Magnetic moments of Sm2Co12TlSn11 (P-6m2)

The starting structure is that of Tm2Mn12InSn11 (P-6m2), with Tm replaced by Sm, Mn replaced by Co, and In replaced by Tl.

Method
VASP relaxed the atoms and the lattice in PBE, with PBE PAW potentials (Co, Sn_d, Sm_3, Tl_d), a 520 eV cutoff, Gaussian smearing of 0.1 eV and 6×6×2 k-points along the computed cell's own vectors. The spins are collinear and spin–orbit coupling is left out, so no moment has an orbital part. An atom's moment is the part within a sphere round it, so the atoms' moments needn't add up to the cell's.

Computing times, on virtual CPUs of a shared Intel Xeon server
Method | k-points | Work | Runs | Total CPU time
PBE (VASP) | 6×6×2 | 1 cell of 26 atoms, relaxed | 4 | 13 h
A total includes any relaxation, mostly from another method's geometry, and further runs for band edges, spin states, other properties or references, whose cells and meshes can differ.

The 4f electrons of Sm are frozen in the core, as in Sm³⁺, so no computed moment includes theirs. By Hund's rules the free ion has 0.71 μB, from spin and orbit together, and a crystal's field can lower that. The PBE formation energy is against the pure elements, each relaxed by the same method, and has no fitted corrections. In a test on known compounds, such values lay typically 0.05 eV per atom from measured enthalpies, and over 0.18 in one case of ten. It doesn't show whether the crystal is stable against other compounds.

Structure
The crystal is hexagonal, P-6m2 (No. 187), with a = 5.413 Å, c = 17.282 Å. These and the sites are of the conventional cell, and the computed one has 26 atoms.

Element | Site | Position | Spin moment in PBE, without the 4f electrons of Sm (μB)
Co | 6n | 0.0041, 0.5020, 0.3707 | 0.00
Co | 6n | 0.5003, 0.0007, 0.1249 | 0.00
Sn | 2i | 2/3, 1/3, 0.2487 | 0.00
Sn | 2h | 1/3, 2/3, 0.2477 | 0.00
Sn | 2g | 0, 0, 0.4178 | 0.00
Sn | 2g | 0, 0, 0.0817 | 0.00
Sn | 1e | 2/3, 1/3, 0 | 0.00
Sn | 1d | 1/3, 2/3, 1/2 | 0.00
Sn | 1c | 1/3, 2/3, 0 | 0.00
Sm | 2g | 0, 0, 0.2503 | 0.00
Tl | 1f | 2/3, 1/3, 1/2 | 0.00

Results
Net spin moment of the 26-atom cell, without the 4f electrons of Sm: PBE gives 0.00 μB
Formation energy: PBE gives −0.098 eV/atom
Volume: PBE gives 16.87 Å³ per atom

In PBE the state given has no atom with a moment of 0.1 μB or more, and no gap or one of under 0.1 eV. Its spins started with sizes of 2.5 μB on Co. The crystal was first relaxed from a start with parallel spins, and two other patterns of signs were then tried at that geometry. Both ended with much the same moments as the first. An order that wasn't tried may lie lower. The relaxation kept the symmetry of the atoms and their starting spins. Any distortions of under 0.02 Å were then averaged out.